Computed properties of IrZn2 (P-62m)

IrZn2 was derived from IrGa2 (P-62m) by replacing Ga by Zn.

How was it computed?
PBEsol: plane-wave DFT (our DFT code), gave the structure
HSE06: hybrid DFT (our DFT code), relaxed for itself
PET-MAD-S 1.6: machine-learned potential, relaxed for itself

Computing times, on virtual CPUs of a shared AMD EPYC server
Method | k-points | One run
PBEsol (our DFT code) | 5×5×11 | 29 s on 1 CPU
r2SCAN (GPAW) | 5×5×11 | not given
HSE06 (our DFT code) | 5×5×10 | 54 s on 6 CPUs
PET-MAD-S 1.6 | n/a | under 1 s on 1 CPU
One run is the wall time to compute the 9-atom cell from scratch, at fixed geometry with those k-points, plus any analysis of its bands, orbitals and charges, which differs between methods.

A machine-learned potential finds that this structure, once disturbed, distorts and gains at least 38 meV per atom. PBEsol: This metal's phonons change too much with the k-mesh or smearing to give. HSE06 tends to make a metal's bands too wide and its moments too large, so a GGA is often nearer to measurement. The density of states is a broadened average over interpolated bands, and can be 20% or more from the value at the Fermi level itself.

Where are the atoms?
The crystal is hexagonal (P-62m). Its primitive cell in extended XYZ format, in Å:
9
Lattice="7.1657 0 0 -3.5829 6.2057 0 0 0 2.8368" pbc="T T T"
Zn 2.729 0 0
Zn 2.219 3.843 0
Zn -1.364 2.363 0
Zn 5.063 0 1.418
Zn 1.051 1.821 1.418
Zn -2.532 4.385 1.418
Ir 0 0 0
Ir 0 4.137 1.418
Ir 3.583 2.069 1.418

What is known of its stability?
At 0 K, PET-MAD-S 1.6 finds a vibration that is very soft or unstable.

What does the calculation predict?
Formation energy (eV/atom): PBEsol gives −0.117, HSE06 gives −0.204, PET-MAD-S 1.6 gives −0.208
Volume per atom (Å³): PBEsol gives 14.02, HSE06 gives 14.44, PET-MAD-S 1.6 gives 14.38
Bulk modulus (GPa): PBEsol gives 169, PET-MAD-S 1.6 gives 149
Density of states at E_F (states/eV per atom): PBEsol gives 0.43, HSE06 gives 0.25

It has no band gap in PBEsol, and the states at the Fermi level are mainly Ir d. It has none in HSE06 either.